Relaxed structures: In2Al2NP3

One point defect at a time was put into In2Al2NP3: N vacancy; N-on-P antisite (next to 4 Al); In vacancy (next to 3 N and 1 P). The perfect cell has 32 atoms. Its lattice was held, and the atoms relaxed.

In2Al2NP3 (P3m1), relaxed in r2SCAN:
{"group": "P3m1", "cell": {"a": 3.857, "c": 12.707}, "sites": [["Al", "1a", 0, 0, 0.749], ["Al", "1c", "2/3", "1/3", 0.4992], ["In", "1a", 0, 0, 0.2352], ["In", "1c", "2/3", "1/3", 0.0187], ["N", "1c", "2/3", "1/3", 0.1892], ["P", "1a", 0, 0, 0.4374], ["P", "1a", 0, 0, 0.9347], ["P", "1c", "2/3", "1/3", 0.6867]]}

In2Al2NP3 (P3m1), relaxed in PBEsol:
{"group": "P3m1", "cell": {"a": 3.844, "c": 12.683}, "sites": [["Al", "1b", "1/3", "2/3", 0.5011], ["Al", "1c", "2/3", "1/3", 0.251], ["In", "1b", "1/3", "2/3", 0.9808], ["In", "1c", "2/3", "1/3", 0.7649], ["N", "1b", "1/3", "2/3", 0.8105], ["P", "1b", "1/3", "2/3", 0.3135], ["P", "1c", "2/3", "1/3", 0.0651], ["P", "1c", "2/3", "1/3", 0.5632]]}

A neutral N vacancy in In2Al2NP3 (P3m1), 32-atom cell, spin-polarized, relaxed in r2SCAN:
{"group": "P3m1", "cell": {"a": 7.713, "c": 12.707}, "sites": [["Al", "1a", 0, 0, 0.4962], ["Al", "1c", "2/3", "1/3", 0.7488], ["Al", "3d", 0.0004, 0.5002, 0.4994], ["Al", "3d", 0.1645, 0.3289, 0.7519], ["In", "1a", 0, 0, 0.0564], ["In", "1c", "2/3", "1/3", 0.233], ["In", "3d", 0.0039, 0.502, 0.0127], ["In", "3d", 0.1769, 0.3538, 0.2304], ["N", "3d", 0.5003, 0.0006, 0.1849], ["P", "1a", 0, 0, 0.6834], ["P", "1c", "2/3", "1/3", 0.4366], ["P", "1c", "2/3", "1/3", 0.9338], ["P", "3d", 0.0019, 0.501, 0.6881], ["P", "3d", 0.1571, 0.3141, 0.9392], ["P", "3d", 0.167, 0.3339, 0.4342]]}

A neutral N vacancy in In2Al2NP3 (P3m1), 32-atom cell, spin-polarized, relaxed in PBEsol:
{"group": "P3m1", "cell": {"a": 7.689, "c": 12.683}, "sites": [["Al", "1a", 0, 0, 0.495], ["Al", "1c", "2/3", "1/3", 0.7477], ["Al", "3d", 0.0004, 0.5002, 0.4989], ["Al", "3d", 0.164, 0.328, 0.7525], ["In", "1a", 0, 0, 0.0634], ["In", "1c", "2/3", "1/3", 0.2318], ["In", "3d", 0.0047, 0.5023, 0.0127], ["In", "3d", 0.1779, 0.3558, 0.2298], ["N", "3d", 0.5007, 0.0015, 0.1846], ["P", "1a", 0, 0, 0.6825], ["P", "1c", "2/3", "1/3", 0.4361], ["P", "1c", "2/3", "1/3", 0.933], ["P", "3d", 0.0031, 0.5015, 0.6883], ["P", "3d", 0.1548, 0.3097, 0.9403], ["P", "3d", 0.1671, 0.3342, 0.4331]]}

A neutral N-on-P antisite (next to 4 Al) in In2Al2NP3 (P3m1), 32-atom cell, relaxed in r2SCAN:
{"group": "P3m1", "cell": {"a": 7.713, "c": 12.707}, "sites": [["Al", "1a", 0, 0, 0.5283], ["Al", "1c", "2/3", "1/3", 0.7478], ["Al", "3d", 0.1462, 0.2925, 0.7392], ["Al", "3d", 0.501, 0.002, 0.5007], ["In", "1a", 0, 0, 0.0217], ["In", "1c", "2/3", "1/3", 0.2315], ["In", "3d", 0.0048, 0.5024, 0.0141], ["In", "3d", 0.1659, 0.3319, 0.2391], ["N", "1a", 0, 0, 0.1917], ["N", "1a", 0, 0, 0.6869], ["N", "3d", 0.004, 0.502, 0.1871], ["P", "1c", "2/3", "1/3", 0.4342], ["P", "1c", "2/3", "1/3", 0.9353], ["P", "3d", 0.0005, 0.5003, 0.6876], ["P", "3d", 0.1628, 0.3255, 0.4456], ["P", "3d", 0.1628, 0.3256, 0.9275]]}

A neutral N-on-P antisite (next to 4 Al) in In2Al2NP3 (P3m1), 32-atom cell, relaxed in PBEsol:
{"group": "P3m1", "cell": {"a": 7.689, "c": 12.683}, "sites": [["Al", "1a", 0, 0, 0.5283], ["Al", "1c", "2/3", "1/3", 0.7474], ["Al", "3d", 0.1458, 0.2915, 0.7385], ["Al", "3d", 0.501, 0.0021, 0.5006], ["In", "1a", 0, 0, 0.0226], ["In", "1c", "2/3", "1/3", 0.2312], ["In", "3d", 0.005, 0.5025, 0.0149], ["In", "3d", 0.1659, 0.3319, 0.2391], ["N", "1a", 0, 0, 0.1922], ["N", "1a", 0, 0, 0.6869], ["N", "3d", 0.004, 0.502, 0.1874], ["P", "1c", "2/3", "1/3", 0.4337], ["P", "1c", "2/3", "1/3", 0.9351], ["P", "3d", 0.0016, 0.5008, 0.6878], ["P", "3d", 0.1624, 0.3248, 0.4452], ["P", "3d", 0.1626, 0.3252, 0.9273]]}

A neutral In vacancy (next to 3 N and 1 P) in In2Al2NP3 (P3m1), 32-atom cell, spin-polarized, relaxed in r2SCAN:
{"group": "P3m1", "cell": {"a": 7.713, "c": 12.707}, "sites": [["Al", "1b", "1/3", "2/3", 0.752], ["Al", "1c", "2/3", "1/3", 0.4983], ["Al", "3d", 0.1752, 0.3504, 0.4957], ["Al", "3d", 0.333, 0.1665, 0.7446], ["In", "1c", "2/3", "1/3", 0.0234], ["In", "3d", 0.1634, 0.3267, 0.0224], ["In", "3d", 0.3343, 0.1672, 0.244], ["N", "1c", "2/3", "1/3", 0.1919], ["N", "3d", 0.1365, 0.2731, 0.1852], ["P", "1b", "1/3", "2/3", 0.4184], ["P", "1b", "1/3", "2/3", 0.9415], ["P", "1c", "2/3", "1/3", 0.6854], ["P", "3d", 0.1683, 0.3365, 0.6858], ["P", "3d", 0.3316, 0.1658, 0.4429], ["P", "3d", 0.3357, 0.1678, 0.9307]]}

A neutral In vacancy (next to 3 N and 1 P) in In2Al2NP3 (P3m1), 32-atom cell, spin-polarized, relaxed in PBEsol:
{"group": "P3m1", "cell": {"a": 7.689, "c": 12.683}, "sites": [["Al", "1a", 0, 0, 0.7524], ["Al", "1b", "1/3", "2/3", 0.4978], ["Al", "3d", 0.3156, 0.1578, 0.495], ["Al", "3d", 0.5002, 0.0003, 0.7445], ["In", "1b", "1/3", "2/3", 0.024], ["In", "3d", 0.0002, 0.5001, 0.2435], ["In", "3d", 0.3398, 0.1699, 0.0243], ["N", "1b", "1/3", "2/3", 0.1926], ["N", "3d", 0.3908, 0.1954, 0.1864], ["P", "1a", 0, 0, 0.415], ["P", "1a", 0, 0, 0.9416], ["P", "1b", "1/3", "2/3", 0.685], ["P", "3d", 0.002, 0.501, 0.931], ["P", "3d", 0.3297, 0.1649, 0.6851], ["P", "3d", 0.5011, 0.0022, 0.4425]]}
